Relaxed structures: Ba2MnMoO6

In Ba2MnMoO6, every Mn atom was replaced by Fe, Co or Zn. Each began in the structure of Ba2MnMoO6, and the atoms and the lattice relaxed within its symmetry.

Ba2MnMoO6 (I4/mmm), spin-polarized, not the ground state, relaxed in PBE (VASP):
{"group": "I4/mmm", "cell": {"a": 5.795, "c": 8.225}, "sites": [["Ba", "4d", 0, 0.5, 0.25], ["Mn", "2a", 0, 0, 0], ["Mo", "2b", 0, 0, 0.5], ["O", "4e", 0, 0, 0.2631], ["O", "8h", 0.238, 0.238, 0.5]]}

Ba2MnMoO6 (I4/mmm), spin-polarized, not the ground state, relaxed in RPBE (our DFT code):
{"group": "I4/mmm", "cell": {"a": 5.884, "c": 8.334}, "sites": [["Ba", "4d", 0, 0.5, 0.25], ["Mn", "2a", 0, 0, 0], ["Mo", "2b", 0, 0, 0.5], ["O", "4e", 0, 0, 0.2658], ["O", "8h", 0.2347, 0.2347, 0.5]]}

Ba2MnMoO6 (started in I4/mmm), spin-polarized, not the ground state, relaxed in r2SCAN (our DFT code):
{"group": "Fm-3m", "cell": {"a": 8.183}, "sites": [["Ba", "8c", 0.25, 0.25, 0.25], ["Mn", "4a", 0, 0, 0], ["Mo", "4b", 0, 0, 0.5], ["O", "24e", 0, 0, 0.2645]]}

Ba2FeMoO6 (Fm-3m), spin-polarized, relaxed in RPBE (our DFT code):
{"group": "Fm-3m", "cell": {"a": 8.212}, "sites": [["Ba", "8c", 0.25, 0.25, 0.25], ["Fe", "4a", 0, 0, 0], ["Mo", "4b", 0, 0, 0.5], ["O", "24e", 0, 0, 0.26]]}

Ba2CoMoO6 (Fm-3m), spin-polarized, relaxed in PBE (VASP):
{"group": "Fm-3m", "cell": {"a": 8.111}, "sites": [["Ba", "8c", 0.25, 0.25, 0.25], ["Co", "4a", 0, 0, 0], ["Mo", "4b", 0, 0, 0.5], ["O", "24e", 0, 0, 0.2598]]}

Ba2CoMoO6 (Fm-3m), spin-polarized, relaxed in RPBE (our DFT code):
{"group": "Fm-3m", "cell": {"a": 8.202}, "sites": [["Ba", "8c", 0.25, 0.25, 0.25], ["Co", "4a", 0, 0, 0], ["Mo", "4b", 0, 0, 0.5], ["O", "24e", 0, 0, 0.2614]]}

Ba2ZnMoO6 (Fm-3m), relaxed in RPBE (our DFT code):
{"group": "Fm-3m", "cell": {"a": 8.271}, "sites": [["Ba", "8c", 0.25, 0.25, 0.25], ["Mo", "4b", 0, 0, 0.5], ["O", "24e", 0, 0, 0.2644], ["Zn", "4a", 0, 0, 0]]}
